Relaxed structures: TiPtSi

In TiPtSi, one Si atom in 8 was replaced by Al or In. All runs used one cell of 24 atoms, in which the atoms and the lattice relaxed.

Al substituting for Si in TiPtSi (Pnma), 1 in 8, relaxed in PBEsol:
24
Lattice="0.0006 -6.3095 3.7891 -0.0006 6.3095 3.7891 -7.3545 0.0008 -3.7891" pbc="T T T"
Pt -6.877 -0.946 -0.953
Si -4.592 -1.636 -0.948
Ti -2.38 -0.197 -0.913
Si -6.441 1.529 -0.948
Ti -6.069 -2.982 0.947
Pt -3.215 -2.192 0.947
Si -0.916 -1.55 0.947
Ti -4.968 0.18 0.947
Pt -0.477 0.937 0.947
Si -2.768 1.634 0.947
Ti -6.079 3.33 0.947
Pt -3.201 4.11 0.947
Si -4.592 -1.636 2.842
Pt -6.877 -0.946 2.847
Ti -2.38 -0.197 2.808
Si -6.441 1.529 2.843
Pt -4.161 2.22 2.816
Ti -1.271 2.99 2.807
Pt -4.16 -4.089 2.868
Ti -1.27 -3.319 2.877
Si -0.917 -1.501 4.736
Ti -5.003 0.164 4.736
Pt -0.444 0.928 4.736
Al -2.756 1.648 4.736

In substituting for Si in TiPtSi (Pnma), 1 in 8, relaxed in PBEsol:
24
Lattice="0.0173 -6.3328 3.8222 -0.0173 6.3328 3.8222 -7.4127 0.0202 -3.8222" pbc="T T T"
Si -4.625 -1.615 -0.966
Pt -6.926 -0.945 -0.978
Si -6.511 1.562 -0.981
Ti -2.37 -0.221 -0.84
Ti -6.125 -2.96 0.956
Pt -3.266 -2.142 0.956
Si -0.914 -1.598 0.956
Ti -4.995 0.196 0.956
Pt -0.486 0.931 0.956
Si -2.796 1.666 0.956
Ti -6.13 3.368 0.956
Pt -3.225 4.165 0.956
Ti -2.37 -0.221 2.751
Pt -4.267 2.28 2.777
Ti -1.282 3.014 2.8
Ti -1.265 -3.319 2.934
Si -4.625 -1.615 2.877
Pt -6.926 -0.945 2.89
Si -6.511 1.562 2.893
Pt -4.25 -4.053 2.957
Si -0.917 -1.484 4.778
Ti -5.115 0.158 4.778
Pt -0.288 0.898 4.778
In -2.767 1.559 4.778
